Relaxed structures: CdBe2S2Se

A uniaxial stress strained CdBe2S2Se along [100]. Positive strain is tensile. Indices refer to the conventional cell of the ordered crystal (Imm2). The atoms and the rest of the lattice relaxed, so that the only stress is the imposed one.

CdBe2S2Se (Imm2), -1.6% uniaxial strain along [100], relaxed in r2SCAN:
{"group": "Imm2", "cell": {"a": 3.591, "b": 11.31, "c": 5.358}, "sites": [["Be", "4d", 0, 0.3217, 0.9952], ["Cd", "2a", 0, 0, 0.03], ["S", "4d", 0, 0.1911, 0.2764], ["Se", "2b", 0, 0.5, 0.1769]]}

CdBe2S2Se (Imm2), -1.6% uniaxial strain along [100], relaxed in PBEsol:
{"group": "Imm2", "cell": {"a": 3.563, "b": 11.21, "c": 5.325}, "sites": [["Be", "4d", 0, 0.3218, 0.9945], ["Cd", "2a", 0, 0, 0.0308], ["S", "4d", 0, 0.191, 0.2765], ["Se", "2b", 0, 0.5, 0.1771]]}

CdBe2S2Se (Imm2), -0.8% uniaxial strain along [100], relaxed in r2SCAN:
{"group": "Imm2", "cell": {"a": 3.62, "b": 11.309, "c": 5.341}, "sites": [["Be", "4d", 0, 0.3216, 0.005], ["Cd", "2a", 0, 0, 0.971], ["S", "4d", 0, 0.191, 0.7231], ["Se", "2b", 0, 0.5, 0.8228]]}

CdBe2S2Se (Imm2), -0.8% uniaxial strain along [100], relaxed in PBEsol:
{"group": "Imm2", "cell": {"a": 3.591, "b": 11.208, "c": 5.307}, "sites": [["Be", "4d", 0, 0.3217, 0.0058], ["Cd", "2a", 0, 0, 0.9701], ["S", "4d", 0, 0.1909, 0.7229], ["Se", "2b", 0, 0.5, 0.8225]]}

CdBe2S2Se (Imm2), +0.8% uniaxial strain along [100], relaxed in r2SCAN:
{"group": "Imm2", "cell": {"a": 3.679, "b": 11.306, "c": 5.305}, "sites": [["Be", "4d", 0, 0.3214, 0.9947], ["Cd", "2a", 0, 0, 0.0271], ["S", "4d", 0, 0.1908, 0.2778], ["Se", "2b", 0, 0.5, 0.1779]]}

CdBe2S2Se (Imm2), +0.8% uniaxial strain along [100], relaxed in PBEsol:
{"group": "Imm2", "cell": {"a": 3.649, "b": 11.203, "c": 5.27}, "sites": [["Be", "4d", 0, 0.3215, 0.0063], ["Cd", "2a", 0, 0, 0.9721], ["S", "4d", 0, 0.1907, 0.7218], ["Se", "2b", 0, 0.5, 0.8217]]}

CdBe2S2Se (Imm2), +1.6% uniaxial strain along [100], relaxed in r2SCAN:
{"group": "Imm2", "cell": {"a": 3.708, "b": 11.304, "c": 5.287}, "sites": [["Be", "4d", 0, 0.3213, 0.9946], ["Cd", "2a", 0, 0, 0.026], ["S", "4d", 0, 0.1907, 0.2783], ["Se", "2b", 0, 0.5, 0.1783]]}

CdBe2S2Se (Imm2), +1.6% uniaxial strain along [100], relaxed in PBEsol:
{"group": "Imm2", "cell": {"a": 3.678, "b": 11.201, "c": 5.252}, "sites": [["Be", "4d", 0, 0.3214, 0.9935], ["Cd", "2a", 0, 0, 0.0269], ["S", "4d", 0, 0.1906, 0.2787], ["Se", "2b", 0, 0.5, 0.1787]]}

CdBe2S2Se (Imm2), +1.6% uniaxial strain along [100], other dimensions held, relaxed in r2SCAN:
{"group": "Imm2", "cell": {"a": 3.708, "b": 11.308, "c": 5.323}, "sites": [["Be", "4d", 0, 0.3213, 0.9948], ["Cd", "2a", 0, 0, 0.0254], ["S", "4d", 0, 0.1907, 0.2781], ["Se", "2b", 0, 0.5, 0.1787]]}

CdBe2S2Se (Imm2), +1.6% uniaxial strain along [100], other dimensions held, relaxed in PBEsol:
{"group": "Imm2", "cell": {"a": 3.678, "b": 11.205, "c": 5.289}, "sites": [["Be", "4d", 0, 0.3213, 0.9938], ["Cd", "2a", 0, 0, 0.0262], ["S", "4d", 0, 0.1905, 0.2785], ["Se", "2b", 0, 0.5, 0.1792]]}
